Crystal record: BaZrPb6 (P4/mmm)

BaZrPb6 was modelled from BaZrIn6 (P4/mmm; itself made from LaIn3 by substitution) by replacing In by Pb.

Structure relaxed by PBEsol in the program VASP. Relaxed separately: the machine-learned potential PET-OMat-S.

Computing times, on virtual CPUs of a shared server
Method | k-points | One run
PBEsol (VASP) | 9×9×4 | 3.4 min on 2 CPUs
PET-OMat-S | n/a | under 1 s on 1 CPU
One run is the wall time to compute the 8-atom cell from scratch, at fixed geometry with those k-points, plus any analysis of its bands, orbitals and charges, which differs between methods.

The density of states is a broadened average over interpolated bands, and can be 20% or more from the value at the Fermi level itself.

The crystal is tetragonal (P4/mmm). Its primitive cell in extended XYZ format, in Å:
8
Lattice="0 4.999 0 0 0 4.999 9.2627 0 0" pbc="T T T"
Zr 4.631 0 0
Pb 2.525 0 2.499
Pb 0 2.499 2.499
Pb 2.525 2.499 0
Pb 6.738 0 2.499
Pb 4.631 2.499 2.499
Pb 6.738 2.499 0
Ba 0 0 0

At 0 K, PET-OMat-S finds no imaginary vibration in a supercell of 32 atoms.

Property | Method and value
Formation energy (eV/atom) | PBEsol gives −0.196, PET-OMat-S gives −0.159
Volume per atom (Å³) | PBEsol gives 28.93, PET-OMat-S gives 30.82
Bulk modulus (GPa) | PET-OMat-S gives 37
Density of states at E_F (states/eV per atom) | PBEsol gives 0.70

It has no band gap in PBEsol, and the states at the Fermi level are mainly Zr d and Pb p.